Relaxed structures from a DFT study of Si on Hf's site in HfO2 (P21/c)

They can include metastable forms and reference structures, such as a clean host or a free molecule. Learned potentials proposed many of the starting structures, and made any amorphous part.

A periodic cell (Hf47O96Si, charge +2), relaxed in r2SCAN:
144
Lattice="-4.249 10.3634 -5.2171 -4.249 -10.3634 -5.2171 -6.8419 0 10.4537" pbc="T T T"
Si -7.628 0.862 -8.896
O -9.032 1.346 -8.054
O -8.901 -1.51 -7.591
O -6.837 0.841 -7.323
O -6.846 -4.31 -7.031
Hf -10.276 -0.277 -6.726
Hf -8.049 -2.828 -6.292
Hf -8.025 2.403 -6.296
O -6.351 -1.657 -6.063
O -6.301 3.442 -6.04
O -4.499 -3.906 -5.356
O -9.577 1.258 -5.385
O -4.481 1.262 -5.315
O -4.455 6.441 -5.337
O -4.369 -9.155 -5.242
O -9.09 3.9 -5.107
O -9.137 -1.262 -5.047
O -7.221 1.627 -4.516
O -7.283 -3.455 -4.404
O -7.298 6.89 -4.391
Hf -5.632 -7.492 -4.163
Hf -10.693 -2.374 -4.107
Hf -5.575 -2.377 -4.135
Hf -5.568 2.812 -4.119
Hf -5.608 7.954 -4.027
Hf -8.481 -4.954 -3.696
Hf -3.355 -4.96 -3.696
Hf -8.457 0.199 -3.7
Hf -3.332 0.211 -3.675
Hf -8.476 5.387 -3.68
Hf -3.35 5.382 -3.693
O -6.756 -6.025 -3.417
O -11.885 -0.887 -3.371
O -6.737 -0.885 -3.405
O -6.774 4.268 -3.404
O -10.033 -3.852 -2.71
O -4.909 -3.836 -2.727
O -10.025 1.318 -2.737
O -4.906 1.326 -2.721
O -4.927 6.414 -2.729
O -4.448 -6.516 -2.495
O -9.548 -1.336 -2.477
O -4.408 -1.333 -2.482
O -9.545 3.833 -2.489
O -4.432 3.828 -2.495
O -7.713 -4.311 -1.809
O -2.6 -4.3 -1.801
O -12.829 0.889 -1.777
O -7.702 0.881 -1.826
O -2.59 0.875 -1.791
O -7.725 6.05 -1.795
Hf -6.002 -5.388 -1.517
Hf -11.116 -0.214 -1.514
Hf -5.992 -0.221 -1.524
Hf -6.012 4.949 -1.515
Hf -8.857 -2.799 -1.098
Hf -3.755 -2.795 -1.065
Hf -8.894 2.361 -1.088
Hf -3.8 2.373 -1.088
Hf -8.913 7.549 -1.073
O -7.176 -6.896 -0.796
O -12.292 -1.713 -0.754
O -7.169 -1.714 -0.795
O -1.961 -1.732 -0.751
O -7.188 3.444 -0.794
O -2.061 3.455 -0.828
O -7.227 8.663 -0.758
O -10.459 -3.93 -0.113
O -5.337 -3.931 -0.116
O -10.488 1.256 -0.099
O -5.354 1.254 -0.113
O -10.476 6.439 -0.105
O -5.366 6.433 -0.107
O -9.976 -6.436 0.117
O -9.955 -1.274 0.116
O -4.861 -1.261 0.125
O -9.969 3.93 0.128
O -4.868 3.92 0.114
O -8.147 -8.664 0.809
O -8.146 -3.478 0.798
O -13.254 -3.439 0.841
O -8.165 1.699 0.808
O -3.04 1.724 0.799
O -8.161 6.898 0.816
O -13.343 1.876 0.895
Hf -11.468 -2.535 0.982
Hf -6.431 -7.578 1.078
Hf -6.439 -2.374 1.096
O -14.041 -0.699 1.11
Hf -6.438 2.795 1.086
Hf -11.517 2.855 1.121
Hf -9.28 -4.997 1.538
Hf -9.352 0.228 1.516
Hf -4.23 0.221 1.534
Hf -9.318 5.399 1.525
O -7.595 -6.078 1.824
O -7.677 -0.913 1.833
O -2.55 -0.878 1.814
O -7.609 4.299 1.812
O -12.703 4.356 1.82
O -10.847 -3.871 2.494
O -5.79 -3.854 2.498
O -10.945 1.345 2.511
O -5.813 1.326 2.504
O -10.885 6.514 2.502
O -10.794 -1.297 2.616
O -10.399 -6.521 2.727
O -5.334 -1.334 2.741
O -5.288 3.833 2.72
O -10.403 3.853 2.741
O -10.42 9.03 2.789
O -8.575 -4.31 3.433
O -8.643 0.842 3.419
O -3.457 0.895 3.393
O -8.56 6.04 3.428
Hf -11.978 -5.393 3.692
Hf -6.856 -5.4 3.707
Hf -6.893 -0.218 3.705
Hf -6.847 4.931 3.679
Hf -11.978 4.98 3.715
Hf -11.995 -0.128 3.814
Hf -9.744 -7.956 4.121
Hf -9.781 -2.821 4.149
Hf -4.64 2.36 4.139
Hf -9.741 7.512 4.118
Hf -9.748 2.385 4.151
O -8.031 -6.903 4.44
O -8.099 -1.7 4.431
O -8.033 3.444 4.412
O -6.222 1.25 5.118
O -10.87 -6.417 5.338
O -10.847 -1.241 5.339
O -5.769 -1.262 5.36
O -10.851 3.915 5.352
O -10.783 9.04 5.446
O -9.04 -3.454 6.015
O -9.015 1.719 6.038
Hf -7.314 -2.376 6.32
Hf -7.291 2.799 6.309
Hf -5.084 0.212 6.765
O -8.46 4.313 7.023
O -8.468 -0.873 7.069
O -6.655 1.338 7.748
Hf -7.73 -0.186 8.944

A periodic cell (Hf47O96Si, charge +4), relaxed in r2SCAN:
144
Lattice="-4.249 10.3634 -5.2171 -4.249 -10.3634 -5.2171 -6.8419 0 10.4537" pbc="T T T"
Si -7.876 0.513 -9.305
O -7.095 -0.476 -8.062
O -8.893 1.271 -8.102
O -8.276 -1.288 -7.638
O -6.842 -4.346 -7.002
Hf -10.261 -0.209 -6.699
Hf -8.114 2.547 -6.32
Hf -7.976 -2.889 -6.212
O -6.258 -1.806 -6.002
O -6.316 3.425 -6.031
O -7.033 0.787 -5.838
O -4.511 -9.013 -5.379
O -4.483 -3.921 -5.334
O -9.577 1.293 -5.349
O -4.465 1.281 -5.294
O -4.436 6.517 -5.343
O -9.155 -1.304 -5.12
O -9.087 3.898 -5.093
O -4.072 9.431 -4.968
O -7.121 1.546 -4.548
O -7.277 -3.5 -4.369
O -7.258 6.888 -4.421
Hf -5.621 -7.493 -4.166
Hf -5.567 7.981 -4.186
Hf -10.726 -2.411 -4.122
Hf -5.561 -2.402 -4.099
Hf -5.45 2.888 -4.112
Hf -8.514 -4.99 -3.675
Hf -3.352 -4.961 -3.704
Hf -8.509 0.106 -3.688
Hf -3.331 0.237 -3.671
Hf -8.469 5.408 -3.669
Hf -3.322 5.446 -3.662
O -6.797 -6.06 -3.389
O -6.765 -0.908 -3.41
O -6.777 4.235 -3.404
O -11.908 -0.944 -3.337
O -4.913 -3.854 -2.71
O -10.052 -3.849 -2.693
O -10.038 1.301 -2.724
O -4.905 1.381 -2.716
O -4.911 6.62 -2.687
O -4.505 -6.504 -2.514
O -9.544 -1.33 -2.502
O -4.438 -1.321 -2.487
O -9.553 3.836 -2.479
O -4.42 3.906 -2.492
O -7.681 0.937 -1.914
O -7.737 -4.302 -1.802
O -2.6 -4.315 -1.813
O -12.827 0.904 -1.82
O -2.603 0.896 -1.816
O -7.709 6.068 -1.82
Hf -6.056 -5.365 -1.513
Hf -11.14 -0.206 -1.507
Hf -6 -0.203 -1.529
Hf -6.028 4.958 -1.502
Hf -8.865 -2.791 -1.082
Hf -3.788 -2.812 -1.08
Hf -8.9 2.361 -1.082
Hf -3.8 2.382 -1.072
Hf -8.915 7.548 -1.076
O -7.183 -6.883 -0.763
O -7.173 -1.689 -0.785
O -2.038 -1.734 -0.816
O -7.208 3.474 -0.772
O -2.082 3.484 -0.798
O -7.212 8.686 -0.772
O -12.352 -1.6 -0.626
O -10.472 -3.921 -0.098
O -5.344 -3.94 -0.097
O -10.494 1.24 -0.08
O -5.341 1.239 -0.104
O -10.473 6.418 -0.105
O -5.36 6.395 -0.08
O -9.977 -6.436 0.111
O -9.953 -1.283 0.11
O -4.838 -1.272 0.141
O -10.023 3.886 0.148
O -4.884 3.893 0.121
O -8.141 -8.694 0.789
O -8.141 -3.492 0.794
O -8.155 1.654 0.781
O -3.006 1.68 0.79
O -8.162 6.859 0.79
O -13.274 -3.353 0.894
O -13.382 1.489 0.868
Hf -11.444 -2.525 1.026
Hf -6.454 -7.588 1.107
Hf -6.438 -2.373 1.106
Hf -11.592 2.757 1.126
Hf -6.451 2.779 1.092
Hf -9.282 -5.004 1.54
Hf -9.366 0.204 1.529
Hf -4.192 0.202 1.534
Hf -9.347 5.37 1.523
O -7.68 -0.925 1.845
O -12.776 4.243 1.849
O -7.637 4.279 1.835
O -7.627 -6.115 1.866
O -2.372 -0.889 1.886
O -10.853 -3.897 2.507
O -5.791 -3.858 2.51
O -5.751 1.305 2.495
O -10.903 6.482 2.496
O -11.042 1.27 2.551
O -10.411 -6.538 2.72
O -10.743 -1.333 2.654
O -5.31 -1.33 2.738
O -10.438 3.804 2.729
O -5.314 3.831 2.728
O -10.431 9.009 2.79
O -8.576 -4.324 3.433
O -8.635 0.864 3.393
O -3.397 0.909 3.401
O -8.573 6.095 3.437
Hf -11.958 -5.404 3.705
Hf -6.873 -5.428 3.734
Hf -6.888 -0.229 3.702
Hf -6.869 4.939 3.686
Hf -11.98 4.982 3.686
Hf -12.007 -0.202 3.898
Hf -9.767 -7.971 4.082
Hf -9.767 -2.837 4.143
Hf -9.748 2.372 4.141
Hf -4.647 2.367 4.141
Hf -9.717 7.565 4.142
O -8.097 -1.704 4.431
O -8.055 3.462 4.418
O -8.084 -6.937 4.494
O -6.22 1.254 5.092
O -10.848 -6.425 5.341
O -10.845 -1.218 5.338
O -5.766 -1.275 5.353
O -10.847 3.986 5.35
O -9.023 -3.481 6.011
O -9.014 1.731 6.029
Hf -7.312 -2.388 6.318
Hf -7.3 2.809 6.296
Hf -5.089 0.2 6.749
O -8.486 -0.884 7.041
O -8.464 4.341 7.016
O -6.652 1.321 7.7
Hf -7.758 -0.197 8.896

A periodic cell (Hf47O96Si, charge -2), relaxed in r2SCAN:
144
Lattice="-4.249 10.3634 -5.2171 -4.249 -10.3634 -5.2171 -6.8419 0 10.4537" pbc="T T T"
O -8.872 -1.508 -7.614
O -6.785 0.937 -7.114
O -6.848 -4.302 -7.042
Hf -10.228 -0.21 -6.766
Hf -8.056 -2.831 -6.312
Hf -8.073 2.353 -6.311
O -6.326 -1.7 -6.039
O -6.328 3.476 -6.007
O -4.625 -8.951 -5.529
O -4.49 -3.924 -5.339
O -4.466 1.244 -5.326
O -4.479 6.356 -5.329
O -9.605 1.229 -5.244
O -9.113 -1.269 -5.056
O -7.267 1.66 -4.453
O -7.281 -3.48 -4.405
O -7.282 6.879 -4.415
Hf -5.525 -7.636 -4.116
Hf -10.681 -2.367 -4.127
Hf -5.58 -2.379 -4.131
Hf -5.582 2.79 -4.138
Hf -5.557 8.029 -4.127
Hf -8.439 -4.986 -3.687
Hf -3.353 -4.969 -3.693
Hf -8.481 0.206 -3.676
Hf -3.343 0.213 -3.676
Hf -8.46 5.397 -3.693
Hf -3.355 5.386 -3.709
O -6.735 -6.08 -3.397
O -11.847 -0.872 -3.389
O -6.763 -0.894 -3.402
O -6.776 4.263 -3.397
O -4.926 6.421 -2.753
O -10.02 -3.858 -2.72
O -4.923 -3.846 -2.731
O -10.04 1.333 -2.681
O -4.941 1.314 -2.735
O -5.141 -8.871 -2.521
O -4.375 -6.47 -2.487
O -9.556 -1.34 -2.46
O -4.456 -1.34 -2.495
O -9.553 3.837 -2.478
O -4.442 3.817 -2.499
O -7.714 -4.322 -1.796
O -2.587 -4.282 -1.815
O -12.832 0.868 -1.795
O -7.717 0.875 -1.799
O -2.629 0.881 -1.825
O -7.713 6.049 -1.806
Hf -5.993 -5.424 -1.532
Hf -11.131 -0.221 -1.496
Hf -6.006 -0.225 -1.523
Hf -5.994 4.954 -1.532
Hf -8.899 -2.821 -1.079
Hf -3.783 -2.807 -1.074
Hf -8.897 2.366 -1.069
Hf -3.773 2.371 -1.08
Hf -8.883 7.555 -1.076
O -7.183 -6.903 -0.782
O -12.294 -1.731 -0.788
O -7.195 -1.728 -0.8
O -2.207 -1.624 -0.765
O -7.187 3.457 -0.794
O -2.122 3.519 -0.786
O -7.208 8.658 -0.764
O -10.473 -3.925 -0.105
O -5.36 -3.942 -0.111
O -10.457 1.251 -0.088
O -5.359 1.255 -0.124
O -10.46 6.434 -0.105
O -5.355 6.429 -0.119
O -4.868 -6.457 0.121
O -9.98 -6.436 0.135
O -9.977 -1.266 0.141
O -4.908 -1.26 0.123
O -9.963 3.928 0.133
O -4.878 3.926 0.121
O -8.149 -8.641 0.814
O -8.157 -3.479 0.81
O -13.282 -3.428 0.843
O -13.21 1.711 0.831
O -8.15 1.709 0.816
O -3.054 1.719 0.807
O -8.148 6.893 0.817
Hf -6.436 -7.569 1.102
Hf -11.553 -2.374 1.095
Hf -6.44 -2.387 1.09
Hf -11.522 2.827 1.106
Hf -6.433 2.804 1.087
Hf -9.334 -4.973 1.542
Hf -9.33 0.211 1.547
Hf -4.221 0.214 1.523
Si -13.967 0.34 1.644
Hf -9.322 5.407 1.553
O -7.618 -6.062 1.827
O -7.617 -0.885 1.811
O -2.538 -0.865 1.809
O -12.556 -0.727 1.798
O -12.711 4.317 1.821
O -7.608 4.303 1.813
O -5.781 -3.86 2.494
O -10.891 -3.846 2.503
O -5.806 1.329 2.481
O -10.857 1.36 2.528
O -10.894 6.532 2.507
O -10.419 -6.528 2.75
O -5.311 -1.356 2.722
O -5.296 3.836 2.732
O -10.376 9.042 2.672
O -10.374 -1.341 2.777
O -10.401 3.862 2.751
O -8.577 -4.312 3.422
O -3.531 0.834 3.432
O -8.57 0.862 3.428
O -8.58 6.029 3.432
Hf -11.998 -5.418 3.725
Hf -6.868 -5.411 3.71
Hf -11.939 -0.222 3.748
Hf -6.856 -0.224 3.694
Hf -11.989 4.949 3.72
Hf -6.869 4.963 3.7
Hf -4.638 2.36 4.133
Hf -9.801 7.582 4.148
Hf -9.79 -8.02 4.157
Hf -9.752 -2.823 4.155
Hf -9.747 2.372 4.154
O -8.043 -6.891 4.446
O -8.041 -1.718 4.43
O -8.03 3.45 4.421
O -6.204 1.253 5.086
O -10.981 8.93 5.145
O -5.728 -1.258 5.318
O -10.834 -6.427 5.359
O -10.844 -1.27 5.366
O -10.834 3.874 5.358
O -9.004 -3.469 6.03
O -8.994 1.696 6.029
Hf -7.291 -2.368 6.312
Hf -7.286 2.797 6.316
Hf -5.073 0.206 6.735
O -8.469 4.295 7.035
O -8.484 -0.897 7.06
O -6.615 1.318 7.662
Hf -7.718 -0.222 8.953

A periodic cell (Hf47O96Si, charge -1, atomic moments summing to 0.6 μB), relaxed in r2SCAN:
144
Lattice="-4.249 10.3634 -5.2171 -4.249 -10.3634 -5.2171 -6.8419 0 10.4537" pbc="T T T"
O -8.789 -1.439 -7.648
O -6.809 0.906 -7.129
O -6.849 -4.297 -7.035
Hf -10.215 -0.204 -6.776
Hf -8.05 -2.81 -6.315
Hf -8.09 2.385 -6.305
O -6.312 -1.694 -6.034
O -6.323 3.454 -6.027
O -4.591 -8.978 -5.478
O -4.49 -3.921 -5.338
O -9.608 1.246 -5.272
O -4.474 1.242 -5.328
O -4.481 6.393 -5.332
O -9.108 -1.256 -5.074
O -7.265 1.666 -4.466
O -7.283 -3.462 -4.407
O -7.278 6.899 -4.408
Hf -5.533 -7.62 -4.123
Hf -10.679 -2.361 -4.135
Hf -5.578 -2.377 -4.123
Hf -5.583 2.797 -4.14
Hf -5.529 8.044 -4.128
Hf -8.444 -4.974 -3.692
Hf -3.357 -4.966 -3.693
Hf -8.474 0.212 -3.684
Hf -3.331 0.216 -3.663
Hf -8.455 5.412 -3.692
Hf -3.358 5.394 -3.702
O -6.735 -6.064 -3.405
O -11.851 -0.865 -3.398
O -6.754 -0.881 -3.403
O -6.766 4.279 -3.408
O -10.025 -3.848 -2.721
O -4.92 -3.839 -2.725
O -10.037 1.336 -2.696
O -4.93 1.329 -2.729
O -4.922 6.465 -2.742
O -5.049 -8.913 -2.583
O -4.396 -6.471 -2.487
O -9.552 -1.333 -2.47
O -4.445 -1.333 -2.489
O -9.555 3.842 -2.479
O -4.438 3.836 -2.499
O -7.719 -4.312 -1.798
O -2.596 -4.298 -1.808
O -12.838 0.87 -1.789
O -7.715 0.881 -1.804
O -2.619 0.874 -1.806
O -7.717 6.05 -1.803
Hf -6.003 -5.405 -1.533
Hf -11.128 -0.215 -1.508
Hf -6.001 -0.218 -1.52
Hf -5.995 4.964 -1.53
Hf -8.896 -2.809 -1.081
Hf -3.772 -2.802 -1.067
Hf -8.893 2.372 -1.077
Hf -3.774 2.377 -1.08
Hf -8.882 7.562 -1.078
O -7.18 -6.898 -0.788
O -12.288 -1.728 -0.79
O -7.189 -1.72 -0.798
O -2.139 -1.663 -0.785
O -7.183 3.462 -0.798
O -2.103 3.505 -0.797
O -7.188 8.655 -0.787
O -10.478 -3.912 -0.102
O -5.356 -3.933 -0.11
O -10.464 1.258 -0.095
O -5.357 1.26 -0.118
O -10.459 6.435 -0.106
O -5.35 6.438 -0.12
O -4.864 -6.451 0.118
O -9.983 -6.426 0.127
O -9.982 -1.257 0.14
O -4.89 -1.255 0.123
O -9.974 3.928 0.137
O -4.875 3.931 0.117
O -8.155 -8.636 0.814
O -8.158 -3.471 0.812
O -13.276 -3.434 0.84
O -13.252 1.667 0.844
O -8.154 1.719 0.816
O -3.053 1.728 0.809
O -8.148 6.907 0.815
Hf -6.44 -7.563 1.1
Hf -11.55 -2.393 1.081
Hf -6.437 -2.381 1.092
Hf -11.516 2.835 1.106
Hf -6.431 2.811 1.087
Hf -9.33 -4.971 1.538
Hf -9.324 0.22 1.535
Hf -4.215 0.22 1.527
Hf -9.32 5.418 1.548
Si -13.877 0.383 1.719
O -7.62 -6.062 1.83
O -7.62 -0.879 1.812
O -2.518 -0.858 1.801
O -12.657 -0.764 1.798
O -12.723 4.303 1.822
O -7.61 4.313 1.81
O -5.784 -3.854 2.498
O -10.888 -3.848 2.501
O -10.885 1.344 2.518
O -5.801 1.334 2.488
O -10.901 6.525 2.507
O -10.42 -6.527 2.743
O -5.31 -1.344 2.725
O -5.297 3.844 2.729
O -10.406 3.853 2.74
O -10.387 9.037 2.693
O -10.424 -1.341 2.759
O -8.582 -4.322 3.429
O -8.589 0.86 3.43
O -3.506 0.852 3.424
O -8.586 6.045 3.431
Hf -11.998 -5.409 3.72
Hf -6.87 -5.412 3.713
Hf -6.861 -0.219 3.697
Hf -11.989 4.958 3.718
Hf -6.871 4.972 3.694
Hf -11.904 -0.237 3.774
Hf -9.807 -8.012 4.138
Hf -4.639 2.366 4.131
Hf -9.749 -2.828 4.155
Hf -9.749 2.378 4.152
Hf -9.798 7.589 4.154
O -8.046 -1.72 4.424
O -8.036 3.456 4.416
O -8.053 -6.911 4.459
O -6.211 1.259 5.092
O -10.91 9.009 5.219
O -5.732 -1.254 5.325
O -10.834 -6.429 5.356
O -10.83 -1.265 5.366
O -10.845 3.896 5.351
O -9.009 -3.467 6.034
O -9.01 1.718 6.036
Hf -7.294 -2.366 6.315
Hf -7.293 2.807 6.311
Hf -5.076 0.213 6.739
O -8.471 4.311 7.03
O -8.473 -0.88 7.053
O -6.626 1.327 7.678
Hf -7.704 -0.215 8.966

A periodic cell (Hf47O96Si, charge +1, atomic moments summing to 0.9 μB), relaxed in r2SCAN:
144
Lattice="-4.249 10.3634 -5.2171 -4.249 -10.3634 -5.2171 -6.8419 0 10.4537" pbc="T T T"
O -8.234 -0.628 -10.006
Si -7.367 0.328 -8.747
O -8.914 1.218 -8.164
O -8.734 -1.422 -7.628
O -6.851 0.846 -7.126
O -6.852 -4.313 -7.021
Hf -10.233 -0.25 -6.751
Hf -8.033 -2.825 -6.281
Hf -8.01 2.371 -6.34
O -6.32 -1.715 -6.003
O -6.317 3.465 -6.026
O -4.705 -8.926 -5.564
O -9.577 1.276 -5.426
O -4.496 1.263 -5.353
O -4.49 -3.922 -5.333
O -4.453 6.55 -5.35
O -9.126 -1.255 -5.061
O -7.262 1.679 -4.469
O -7.281 -3.472 -4.392
O -7.253 6.926 -4.384
Hf -5.571 -7.567 -4.121
Hf -10.688 -2.376 -4.113
Hf -5.572 -2.384 -4.115
Hf -5.58 2.816 -4.136
Hf -5.548 8.051 -4.066
Hf -8.462 -4.968 -3.681
Hf -3.363 -4.965 -3.694
Hf -8.449 0.214 -3.702
Hf -3.37 0.224 -3.709
Hf -8.457 5.414 -3.687
Hf -3.357 5.411 -3.688
O -6.756 -6.058 -3.398
O -11.889 -0.909 -3.371
O -6.747 -0.887 -3.391
O -6.767 4.288 -3.4
O -10.022 1.327 -2.758
O -10.037 -3.855 -2.707
O -4.906 -3.857 -2.714
O -4.936 1.333 -2.738
O -4.926 6.479 -2.731
O -4.473 -6.551 -2.477
O -9.557 -1.335 -2.468
O -4.422 -1.339 -2.472
O -9.562 3.849 -2.476
O -4.437 3.842 -2.493
O -7.721 -4.296 -1.794
O -2.591 -4.291 -1.802
O -12.818 0.902 -1.822
O -7.714 0.886 -1.818
O -2.639 0.873 -1.837
O -7.715 6.068 -1.803
Hf -6.009 -5.388 -1.511
Hf -11.116 -0.214 -1.519
Hf -6.005 -0.223 -1.515
Hf -6.006 4.965 -1.519
Hf -8.905 -2.806 -1.064
Hf -3.746 -2.793 -1.053
Hf -8.898 2.37 -1.09
Hf -3.804 2.376 -1.087
Hf -8.899 7.551 -1.071
O -7.199 -6.868 -0.777
O -12.305 -1.696 -0.771
O -7.193 -1.703 -0.773
O -1.964 -1.705 -0.751
O -7.202 3.477 -0.786
O -2.068 3.459 -0.802
O -7.198 8.675 -0.769
O -10.489 -3.907 -0.094
O -5.316 -3.908 -0.11
O -10.484 1.263 -0.12
O -5.358 1.26 -0.121
O -10.464 6.424 -0.119
O -5.353 6.436 -0.105
O -9.988 -6.43 0.122
O -4.867 -6.431 0.126
O -4.861 -1.253 0.132
O -9.999 -1.249 0.144
O -10.029 3.898 0.139
O -4.875 3.923 0.117
O -8.127 -8.683 0.776
O -8.143 -3.482 0.811
O -13.286 -3.425 0.822
O -13.438 1.594 0.837
O -8.155 1.703 0.795
O -3.045 1.719 0.797
O -8.151 6.88 0.806
Hf -6.434 -7.544 1.078
Hf -6.439 -2.37 1.101
Hf -11.593 -2.334 1.11
Hf -11.59 2.784 1.117
Hf -6.442 2.806 1.087
Hf -9.342 -4.956 1.534
Hf -9.331 0.226 1.523
Hf -4.221 0.232 1.532
Hf -9.332 5.372 1.502
O -7.644 -6.094 1.845
O -7.639 -0.889 1.833
O -2.535 -0.888 1.838
O -12.862 -0.797 1.822
O -7.622 4.289 1.824
O -12.763 4.265 1.856
O -5.791 -3.856 2.499
O -10.905 -3.838 2.505
O -10.921 1.323 2.49
O -5.786 1.328 2.495
O -10.885 6.484 2.481
O -10.427 -6.522 2.739
O -10.495 -1.332 2.733
O -10.433 3.833 2.728
O -5.3 3.843 2.731
O -5.317 -1.331 2.752
O -10.441 9.011 2.825
O -8.595 -4.317 3.424
O -8.603 0.875 3.415
O -3.418 0.923 3.374
O -8.572 6.044 3.403
Hf -11.98 -5.397 3.711
Hf -6.886 -5.415 3.707
Hf -11.977 -0.23 3.732
Hf -6.884 -0.224 3.712
Hf -11.977 4.984 3.71
Hf -6.842 4.954 3.705
Hf -9.768 -7.998 4.115
Hf -9.772 -2.818 4.148
Hf -9.763 2.377 4.136
Hf -4.635 2.362 4.128
Hf -9.687 7.502 4.098
O -8.066 -1.719 4.437
O -8.057 3.473 4.422
O -8.094 -6.916 4.484
O -6.209 1.258 5.089
O -10.869 3.974 5.344
O -10.854 -6.43 5.364
O -10.846 -1.26 5.358
O -5.756 -1.268 5.378
O -9.013 -3.491 6.027
O -9.028 1.723 6.024
Hf -7.313 -2.382 6.326
Hf -7.311 2.817 6.299
Hf -5.068 0.221 6.741
O -8.491 -0.879 7.036
O -8.482 4.319 7.034
O -6.633 1.327 7.672
Hf -7.767 -0.182 8.895

A periodic cell (Hf47O96Si, charge +3, atomic moments summing to 0.9 μB), relaxed in r2SCAN:
144
Lattice="-4.249 10.3634 -5.2171 -4.249 -10.3634 -5.2171 -6.8419 0 10.4537" pbc="T T T"
Si -7.781 0.465 -9.256
O -8.789 1.218 -8.077
O -8.815 -1.484 -7.593
O -6.855 -4.341 -7.014
Hf -10.252 -0.284 -6.717
Hf -8.051 -2.862 -6.288
Hf -8.11 2.515 -6.316
O -6.301 -1.78 -6.076
O -6.309 3.406 -6.04
O -7.033 0.764 -5.804
O -4.47 -9.04 -5.358
O -9.58 1.28 -5.357
O -4.49 -3.922 -5.341
O -4.454 1.276 -5.303
O -4.438 6.514 -5.332
O -9.172 -1.309 -5.05
O -9.083 3.892 -5.102
O -4.018 9.406 -4.901
O -7.125 1.544 -4.535
O -7.295 -3.479 -4.395
O -7.264 6.884 -4.392
Hf -5.6 -7.519 -4.17
Hf -10.73 -2.411 -4.105
Hf -5.583 -2.411 -4.128
Hf -5.442 2.863 -4.112
Hf -5.559 8.005 -4.063
Hf -8.494 -4.978 -3.695
Hf -3.355 -4.958 -3.703
Hf -8.512 0.102 -3.687
Hf -3.329 0.214 -3.672
Hf -8.458 5.399 -3.672
Hf -3.326 5.426 -3.678
O -6.779 -6.059 -3.408
O -6.761 -0.912 -3.409
O -6.783 4.195 -3.405
O -11.911 -0.941 -3.328
O -10.046 -3.854 -2.696
O -4.916 -3.855 -2.722
O -10.038 1.296 -2.727
O -4.903 1.346 -2.721
O -4.931 6.433 -2.731
O -4.503 -6.533 -2.518
O -9.553 -1.331 -2.471
O -4.43 -1.335 -2.483
O -9.556 3.823 -2.482
O -4.404 3.844 -2.499
O -7.684 0.921 -1.895
O -7.73 -4.302 -1.807
O -2.61 -4.323 -1.8
O -12.828 0.904 -1.812
O -2.597 0.878 -1.807
O -7.712 6.045 -1.81
Hf -6.046 -5.37 -1.523
Hf -11.138 -0.206 -1.497
Hf -5.996 -0.219 -1.529
Hf -6.012 4.939 -1.515
Hf -8.87 -2.797 -1.077
Hf -3.763 -2.803 -1.053
Hf -8.893 2.356 -1.085
Hf -3.791 2.364 -1.073
Hf -8.917 7.535 -1.074
O -7.184 -6.879 -0.767
O -7.184 -1.697 -0.784
O -2.009 -1.732 -0.767
O -7.205 3.46 -0.772
O -2.064 3.465 -0.798
O -7.234 8.669 -0.754
O -12.346 -1.61 -0.631
O -10.485 -3.907 -0.09
O -5.339 -3.943 -0.102
O -10.489 1.247 -0.084
O -5.344 1.246 -0.109
O -10.48 6.418 -0.101
O -5.376 6.402 -0.1
O -9.979 -6.427 0.113
O -9.961 -1.273 0.127
O -4.862 -1.272 0.132
O -10.01 3.897 0.148
O -4.875 3.899 0.114
O -8.142 -8.693 0.792
O -8.145 -3.49 0.801
O -8.16 1.67 0.797
O -2.998 1.684 0.787
O -8.171 6.859 0.801
O -13.271 -3.361 0.903
O -13.36 1.565 0.854
Hf -11.454 -2.499 1.046
Hf -6.448 -7.592 1.096
Hf -6.437 -2.377 1.105
Hf -11.56 2.787 1.123
Hf -6.45 2.787 1.093
Hf -9.29 -5 1.544
Hf -9.351 0.205 1.535
Hf -4.216 0.215 1.537
Hf -9.345 5.378 1.534
O -7.668 -0.916 1.842
O -2.524 -0.888 1.841
O -12.761 4.263 1.845
O -7.634 4.286 1.839
O -7.625 -6.11 1.857
O -13.389 -0.281 2.181
O -10.86 -3.887 2.511
O -5.79 -3.868 2.507
O -10.997 1.3 2.542
O -5.789 1.315 2.505
O -10.906 6.487 2.506
O -10.409 -6.53 2.721
O -10.665 -1.337 2.679
O -5.325 -1.338 2.747
O -10.429 3.82 2.737
O -5.306 3.834 2.725
O -10.429 9.016 2.816
O -8.581 -4.328 3.44
O -8.631 0.852 3.413
O -3.407 0.927 3.376
O -8.574 6.094 3.448
Hf -11.977 -5.398 3.703
Hf -6.87 -5.425 3.725
Hf -6.885 -0.231 3.712
Hf -6.861 4.943 3.69
Hf -11.982 4.987 3.701
Hf -11.989 -0.191 3.855
Hf -9.769 -7.963 4.078
Hf -9.769 -2.828 4.145
Hf -9.741 2.372 4.143
Hf -4.637 2.358 4.131
Hf -9.725 7.561 4.165
O -8.089 -1.714 4.437
O -8.048 3.46 4.418
O -8.074 -6.932 4.485
O -6.215 1.251 5.101
O -10.841 -6.427 5.341
O -10.857 -1.24 5.344
O -10.845 3.972 5.344
O -5.766 -1.278 5.369
O -9.03 -3.475 6.024
O -9.014 1.727 6.037
Hf -7.312 -2.391 6.328
Hf -7.296 2.804 6.299
Hf -5.09 0.202 6.756
O -8.457 4.327 7.023
O -8.475 -0.887 7.059
O -6.65 1.328 7.709
Hf -7.751 -0.21 8.936
